Relaxed structures: BaPtGa3

The outermost plane of Ga on both faces of a (100) film of BaPtGa3 was replaced by Al, Ge or In. The film has 25 atoms in its cell. They relaxed, at the in-plane lattice that an earlier step gave it.

A (100) film of BaPtGa3, about 11 Å thick, relaxed in PBEsol:
25
Lattice="10.6216 0 0 0 4.4731 0 0 0 21.9468" pbc="T T F"
Ga 8.158 0 6.373
Ba 5.311 2.237 6.382
Ga 1.129 2.237 6.477
Ga 2.561 0 6.551
Pt 9.237 2.237 6.607
Pt 3.91 0 8.691
Ga 6.421 0 8.657
Ba 10.574 0 8.759
Ga 2.652 2.237 8.751
Ga 7.936 2.237 8.751
Ga 2.699 0 10.973
Ga 7.946 0 10.973
Ga 1.104 2.237 10.973
Ba 5.295 2.237 10.973
Pt 9.177 2.237 10.973
Ba 10.574 0 13.188
Ga 2.652 2.237 13.196
Ga 7.936 2.237 13.196
Pt 3.91 0 13.256
Ga 6.421 0 13.29
Pt 9.237 2.237 15.339
Ga 2.561 0 15.396
Ga 1.129 2.237 15.47
Ga 8.158 0 15.574
Ba 5.311 2.237 15.564

A (100) film of BaPtGa3, about 11 Å thick, relaxed in r2SCAN:
25
Lattice="10.6216 0 0 0 4.4731 0 0 0 21.9468" pbc="T T F"
Ba 5.307 2.237 6.249
Ga 8.161 0 6.268
Ga 1.167 2.237 6.414
Ga 2.567 0 6.485
Pt 9.256 2.237 6.541
Ga 6.422 0 8.602
Pt 3.899 0 8.66
Ba 10.564 0 8.728
Ga 2.649 2.237 8.718
Ga 7.929 2.237 8.693
Ga 2.687 0 10.973
Ga 7.939 0 10.973
Ga 1.106 2.237 10.973
Ba 5.29 2.237 10.973
Pt 9.138 2.237 10.973
Ba 10.564 0 13.219
Ga 2.649 2.237 13.229
Pt 3.899 0 13.287
Ga 6.422 0 13.345
Ga 7.929 2.237 13.253
Pt 9.256 2.237 15.406
Ga 2.567 0 15.461
Ga 1.167 2.237 15.533
Ga 8.161 0 15.678
Ba 5.307 2.237 15.698

A (100) film of BaPtGa3, about 11 Å thick, with Al for the outermost Ga, relaxed in PBEsol:
25
Lattice="10.6216 0 0 0 4.4731 0 0 0 22.2024" pbc="T T F"
Al 8.203 0 6.539
Al 1.052 2.237 6.538
Ba 5.335 2.237 6.466
Pt 9.212 2.237 6.712
Al 2.565 0 6.767
Pt 3.923 0 8.821
Ga 6.427 0 8.764
Ga 2.637 2.237 8.812
Ba 10.582 0 8.949
Ga 7.944 2.237 8.879
Ga 2.709 0 11.101
Ga 7.922 0 11.101
Ga 1.142 2.237 11.101
Ba 5.284 2.237 11.101
Pt 9.183 2.237 11.101
Ba 10.582 0 13.253
Ga 7.944 2.237 13.323
Pt 3.923 0 13.382
Ga 6.427 0 13.439
Ga 2.637 2.237 13.391
Al 2.565 0 15.436
Pt 9.212 2.237 15.491
Al 8.203 0 15.664
Al 1.052 2.237 15.665
Ba 5.335 2.237 15.737

A (100) film of BaPtGa3, about 11 Å thick, with Al for the outermost Ga, relaxed in r2SCAN:
25
Lattice="10.6216 0 0 0 4.4731 0 0 0 22.2024" pbc="T T F"
Ba 5.335 2.237 6.329
Al 8.222 0 6.441
Al 1.072 2.237 6.47
Pt 9.226 2.237 6.647
Al 2.564 0 6.715
Ga 6.43 0 8.704
Pt 3.916 0 8.782
Ga 2.632 2.237 8.755
Ga 7.936 2.237 8.823
Ba 10.573 0 8.928
Ga 2.702 0 11.101
Ga 7.918 0 11.101
Ga 1.157 2.237 11.101
Ba 5.269 2.237 11.101
Pt 9.143 2.237 11.101
Ba 10.573 0 13.274
Pt 3.916 0 13.421
Ga 2.632 2.237 13.447
Ga 7.936 2.237 13.38
Ga 6.43 0 13.498
Al 2.564 0 15.488
Pt 9.226 2.237 15.555
Al 1.072 2.237 15.733
Al 8.222 0 15.762
Ba 5.335 2.237 15.873

A (100) film of BaPtGa3, about 11 Å thick, with Ge for the outermost Ga, relaxed in PBEsol:
25
Lattice="10.6216 0 0 0 4.4731 0 0 0 22.2024" pbc="T T F"
Ba 5.343 2.237 6.513
Ge 2.582 0 6.647
Ge 8.073 0 6.609
Ge 1.092 2.237 6.682
Pt 9.204 2.237 6.764
Pt 3.89 0 8.77
Ga 6.43 0 8.809
Ba 10.618 0 8.889
Ga 2.629 2.237 8.9
Ga 7.928 2.237 8.91
Ga 2.776 0 11.101
Ga 7.969 0 11.101
Ga 1.132 2.237 11.101
Ba 5.33 2.237 11.101
Pt 9.215 2.237 11.101
Ba 10.618 0 13.313
Ga 2.629 2.237 13.302
Ga 7.928 2.237 13.292
Pt 3.89 0 13.433
Ga 6.43 0 13.394
Pt 9.204 2.237 15.438
Ge 1.092 2.237 15.52
Ge 2.582 0 15.555
Ge 8.073 0 15.593
Ba 5.343 2.237 15.689

A (100) film of BaPtGa3, about 11 Å thick, with Ge for the outermost Ga, relaxed in r2SCAN:
25
Lattice="10.6216 0 0 0 4.4731 0 0 0 22.2024" pbc="T T F"
Ba 5.342 2.237 6.383
Ge 8.072 0 6.52
Ge 2.615 0 6.569
Ge 1.123 2.237 6.634
Pt 9.21 2.237 6.713
Pt 3.875 0 8.743
Ga 6.431 0 8.764
Ba 10.613 0 8.855
Ga 2.625 2.237 8.87
Ga 7.918 2.237 8.861
Ga 2.761 0 11.101
Ga 7.951 0 11.101
Ga 1.133 2.237 11.101
Ba 5.326 2.237 11.101
Pt 9.181 2.237 11.101
Ba 10.613 0 13.348
Ga 2.625 2.237 13.332
Ga 7.918 2.237 13.342
Ga 6.431 0 13.439
Pt 3.875 0 13.459
Pt 9.21 2.237 15.489
Ge 2.615 0 15.633
Ge 1.123 2.237 15.568
Ge 8.072 0 15.682
Ba 5.342 2.237 15.819

A (100) film of BaPtGa3, about 11 Å thick, with In for the outermost Ga, relaxed in PBEsol:
25
Lattice="10.6216 0 0 0 4.4731 0 0 0 22.2024" pbc="T T F"
In 8.686 0 5.492
In 0.929 2.237 6.142
In 2.785 0 6.324
Ba 5.574 2.237 6.472
Pt 8.941 2.237 6.819
Pt 3.852 0 8.826
Ba 10.499 0 8.818
Ga 2.621 2.237 8.77
Ga 6.347 0 8.905
Ga 7.786 2.237 8.994
Ga 2.62 0 11.101
Ga 7.906 0 11.101
Ga 1.093 2.237 11.101
Ba 5.163 2.237 11.101
Pt 9.18 2.237 11.101
Ga 7.786 2.237 13.209
Ga 6.347 0 13.297
Pt 3.852 0 13.376
Ba 10.499 0 13.385
Ga 2.621 2.237 13.433
Pt 8.941 2.237 15.383
Ba 5.574 2.237 15.731
In 2.785 0 15.878
In 0.929 2.237 16.06
In 8.686 0 16.711

A (100) film of BaPtGa3, about 11 Å thick, with In for the outermost Ga, relaxed in r2SCAN:
25
Lattice="10.6216 0 0 0 4.4731 0 0 0 22.2024" pbc="T T F"
In 8.778 0 5.359
In 0.94 2.237 6.038
In 2.797 0 6.256
Ba 5.603 2.237 6.349
Pt 8.949 2.237 6.741
Ga 2.61 2.237 8.723
Pt 3.824 0 8.8
Ba 10.486 0 8.776
Ga 6.33 0 8.877
Ga 7.78 2.237 8.931
Ga 2.585 0 11.101
Ga 7.873 0 11.101
Ga 1.067 2.237 11.101
Ba 5.149 2.237 11.101
Pt 9.131 2.237 11.101
Ga 6.33 0 13.326
Ga 7.78 2.237 13.272
Pt 3.824 0 13.402
Ba 10.486 0 13.427
Ga 2.61 2.237 13.48
Pt 8.949 2.237 15.461
In 2.797 0 15.946
Ba 5.603 2.237 15.854
In 0.94 2.237 16.164
In 8.778 0 16.843
